Orthorhombic Al3BSb2As2 from first principles

This crystal was derived from Al3BP2As2 (Pmm2; itself made from AlAs by substitution) by replacing P by Sb.

How was it computed?
VASP relaxed the cell in PBEsol, with PBE PAW potentials (B, Al, As, Sb), a 520 eV cutoff, Gaussian smearing of 0.1 eV. That geometry also served for the hybrid HSE06 (PySCF) and r2SCAN (GPAW). A copy was also relaxed with the machine-learned potential SevenNet-0.

Computing times, on virtual CPUs of a shared server
Method | k-points | One run
PBEsol (VASP) | 6×6×2 | not given
r2SCAN (GPAW) | 6×6×2 | 4.8 min on 2 CPUs
HSE06 (PySCF) | 4×4×1 | not given
SevenNet-0 | n/a | under 1 s on 1 CPU
One run is the wall time to compute the 8-atom cell from scratch, at fixed geometry with those k-points, plus any analysis of its bands, orbitals and charges, which differs between methods.

Where are the atoms?
{"space_group": "Pmm2 (No. 25)", "abc_angstrom": [3.99, 4.011, 11.646], "angles": [90, 90, 90], "sites": [["B", "1a", 0, 0, 0.5064], ["Al", "1a", 0, 0, 0.0102], ["Al", "1d", 0.5, 0.5, 0.7244], ["Al", "1d", 0.5, 0.5, 0.2552], ["Sb", "1b", 0, 0.5, 0.868], ["Sb", "1b", 0, 0.5, 0.4009], ["As", "1c", 0.5, 0, 0.6013], ["As", "1c", 0.5, 0, 0.1337]]}

Al has 2 As at 2.45 to 2.47 and 2 Sb at 2.60 to 2.62 Å; B has 2 As at 2.28 and 2 Sb at 2.35 Å.

What does the calculation predict?
Property | Method and value
Band gap (eV) | PBEsol gives 0.00, HSE06 gives 0.49, r2SCAN gives 0.11
Formation energy (eV/atom) | PBEsol gives 0.016, SevenNet-0 gives −0.085
Volume per atom (Å³) | PBEsol gives 23.30, SevenNet-0 gives 23.35
Bulk modulus (GPa) | SevenNet-0 gives 67

It has no band gap in PBEsol.

What is known of its stability?
At 0 K, SevenNet-0 finds no imaginary vibration in a supercell of 32 atoms.